ScSi2NbTe8 (Cm)

ScSi2NbTe8 was modelled from ScGe2NbTe8 (Cm; itself made from ZrGeTe4 by substitution) by replacing Ge by Si.

Structure relaxed by PBEsol in the program VASP. Relaxed separately: the machine-learned potential PET-OMAD-S.

Computing times, on virtual CPUs of a shared server
Method | k-points | One run
PBEsol (VASP) | 7×7×3 | not given
r2SCAN (GPAW) | 7×7×3 | 20 min on 8 CPUs
PET-OMAD-S | n/a | under 1 s on 1 CPU
One run is the wall time to compute the 12-atom cell from scratch, at fixed geometry with those k-points, plus any analysis of its bands, orbitals and charges, which differs between methods.

The crystal is monoclinic (Cm). Its primitive cell in fractional coordinates:
a, b, c = 3.819, 8.159, 10.727 Å; α, β, γ = 89.77°, 90°, 103.54°
Sc 0.3466 0.6932 0.2679
Si 0.233 0.4661 0.4601
Si 0.7663 0.5326 0.9626
Nb 0.6533 0.3067 0.7766
Te 0.0193 0.0387 0.7415
Te 0.9862 0.9724 0.2489
Te 0.1051 0.2102 0.9653
Te 0.8981 0.7962 0.4703
Te 0.277 0.554 0.6969
Te 0.7152 0.4304 0.194
Te 0.6229 0.2458 0.505
Te 0.3769 0.7538 0.9888

Sc has 1 Si at 2.73 and 7 Te at 2.93 to 3.03 Å; Nb has 1 Si at 2.69 and 7 Te at 2.87 to 2.96 Å.

Formation energy (eV/atom): PBEsol gives −0.373, PET-OMAD-S gives −0.374
Volume per atom (Å³): PBEsol gives 27.08, PET-OMAD-S gives 26.96
Bulk modulus (GPa): PET-OMAD-S gives 30

It has no band gap in PBEsol.

At 0 K, PET-OMAD-S finds no imaginary vibration in a supercell of 24 atoms.